Relaxed structures: Pt3Ni3Cd2

In Pt3Ni3Cd2, every Pt atom was replaced by Cu, Pd or Ir. Each began in the structure of Pt3Ni3Cd2, and the atoms and the lattice relaxed within its symmetry.

Pt3Ni3Cd2 (Pmmm), spin-polarized, relaxed in r2SCAN+rVV10:
{"group": "Pmmm", "cell": {"a": 3.823, "b": 3.926, "c": 7.634}, "sites": [["Cd", "2s", 0.5, 0, 0.243], ["Ni", "1a", 0, 0, 0], ["Ni", "2r", 0, 0.5, 0.2449], ["Pt", "1c", 0, 0, 0.5], ["Pt", "1f", 0.5, 0.5, 0], ["Pt", "1h", 0.5, 0.5, 0.5]]}

Cu3Ni3Cd2 (Pmmm), relaxed in PBEsol:
{"group": "Pmmm", "cell": {"a": 3.613, "b": 3.732, "c": 7.555}, "sites": [["Cd", "2s", 0.5, 0, 0.247], ["Cu", "1c", 0, 0, 0.5], ["Cu", "1f", 0.5, 0.5, 0], ["Cu", "1h", 0.5, 0.5, 0.5], ["Ni", "1a", 0, 0, 0], ["Ni", "2r", 0, 0.5, 0.2483]]}

Cu3Ni3Cd2 (Pmmm), relaxed in r2SCAN+rVV10:
{"group": "Pmmm", "cell": {"a": 3.61, "b": 3.735, "c": 7.565}, "sites": [["Cd", "2s", 0.5, 0, 0.2469], ["Cu", "1c", 0, 0, 0.5], ["Cu", "1f", 0.5, 0.5, 0], ["Cu", "1h", 0.5, 0.5, 0.5], ["Ni", "1a", 0, 0, 0], ["Ni", "2r", 0, 0.5, 0.2485]]}

Pd3Ni3Cd2 (Pmmm), spin-polarized, relaxed in PBEsol:
{"group": "Pmmm", "cell": {"a": 3.851, "b": 3.874, "c": 7.511}, "sites": [["Cd", "2s", 0.5, 0, 0.2451], ["Ni", "1a", 0, 0, 0], ["Ni", "2r", 0, 0.5, 0.2401], ["Pd", "1c", 0, 0, 0.5], ["Pd", "1f", 0.5, 0.5, 0], ["Pd", "1h", 0.5, 0.5, 0.5]]}

Pd3Ni3Cd2 (Pmmm), spin-polarized, relaxed in r2SCAN+rVV10:
{"group": "Pmmm", "cell": {"a": 3.892, "b": 3.896, "c": 7.473}, "sites": [["Cd", "2r", 0, 0.5, 0.2457], ["Ni", "1a", 0, 0, 0], ["Ni", "2s", 0.5, 0, 0.2396], ["Pd", "1c", 0, 0, 0.5], ["Pd", "1f", 0.5, 0.5, 0], ["Pd", "1h", 0.5, 0.5, 0.5]]}

Ir3Ni3Cd2 (Pmmm), spin-polarized, unstable to distortion according to a learned potential, relaxed in PBEsol:
{"group": "Pmmm", "cell": {"a": 3.699, "b": 3.84, "c": 7.782}, "sites": [["Cd", "2s", 0.5, 0, 0.2409], ["Ir", "1c", 0, 0, 0.5], ["Ir", "1f", 0.5, 0.5, 0], ["Ir", "1h", 0.5, 0.5, 0.5], ["Ni", "1a", 0, 0, 0], ["Ni", "2r", 0, 0.5, 0.2529]]}

Ir3Ni3Cd2 (Pmmm), spin-polarized, unstable to distortion according to a learned potential, relaxed in r2SCAN+rVV10:
{"group": "Pmmm", "cell": {"a": 3.706, "b": 3.842, "c": 7.822}, "sites": [["Cd", "2s", 0.5, 0, 0.2415], ["Ir", "1c", 0, 0, 0.5], ["Ir", "1f", 0.5, 0.5, 0], ["Ir", "1h", 0.5, 0.5, 0.5], ["Ni", "1a", 0, 0, 0], ["Ni", "2r", 0, 0.5, 0.2503]]}

Cu3Ni3Cd2 (Pmmm), held on the lattice of Pt3Ni3Cd2, relaxed in r2SCAN:
{"group": "Pmmm", "cell": {"a": 3.842, "b": 3.941, "c": 7.667}, "sites": [["Cd", "2s", 0.5, 0, 0.2457], ["Cu", "1c", 0, 0, 0.5], ["Cu", "1f", 0.5, 0.5, 0], ["Cu", "1h", 0.5, 0.5, 0.5], ["Ni", "1a", 0, 0, 0], ["Ni", "2r", 0, 0.5, 0.2445]]}

Cu3Ni3Cd2 (Pmmm), held on the lattice of Pt3Ni3Cd2, relaxed in PBEsol:
{"group": "Pmmm", "cell": {"a": 3.781, "b": 3.916, "c": 7.667}, "sites": [["Cd", "2s", 0.5, 0, 0.246], ["Cu", "1c", 0, 0, 0.5], ["Cu", "1f", 0.5, 0.5, 0], ["Cu", "1h", 0.5, 0.5, 0.5], ["Ni", "1a", 0, 0, 0], ["Ni", "2r", 0, 0.5, 0.2456]]}

Cu3Ni3Cd2 (Pmmm), held on the lattice of Pt3Ni3Cd2, relaxed in r2SCAN+rVV10:
{"group": "Pmmm", "cell": {"a": 3.823, "b": 3.926, "c": 7.634}, "sites": [["Cd", "2s", 0.5, 0, 0.2459], ["Cu", "1c", 0, 0, 0.5], ["Cu", "1f", 0.5, 0.5, 0], ["Cu", "1h", 0.5, 0.5, 0.5], ["Ni", "1a", 0, 0, 0], ["Ni", "2r", 0, 0.5, 0.2452]]}
